Relaxed structures: Al2NP

The N and P atoms of Al2NP were arranged in different patterns on the sites that they share. All patterns used one cell of 16 atoms with 8 of these sites, and the atoms and the lattice relaxed.

Al2NP (P-4m2), Pm order with 67% unlike pairs, relaxed in r2SCAN:
{"group": "P-4m2", "cell": {"a": 3.482, "c": 4.884}, "sites": [["Al", "2g", 0, 0.5, 0.3033], ["N", "1d", 0, 0, 0.5], ["P", "1b", 0.5, 0.5, 0]]}

Al2NP (Ima2), relaxed in r2SCAN:
{"group": "Ima2", "cell": {"a": 6.931, "b": 6.996, "c": 9.888}, "sites": [["Al", "4b", 0.25, 0.5208, 0.2635], ["Al", "4b", 0.25, 0.5272, 0.7338], ["Al", "8c", 0.0249, 0.7222, 0.5004], ["N", "4a", 0, 0, 0.8783], ["N", "4b", 0.25, 0.745, 0.6209], ["P", "4a", 0, 0, 0.3778], ["P", "4b", 0.25, 0.2446, 0.625]]}

Al2NP (R3m), Pm order with 50% unlike pairs, relaxed in r2SCAN:
{"group": "R3m", "cell": {"a": 3.461, "c": 17.377}, "sites": [["Al", "3a", 0, 0, 0.5151], ["Al", "3a", 0, 0, 0.988], ["N", "3a", 0, 0, 0.6243], ["P", "3a", 0, 0, 0.1226]]}
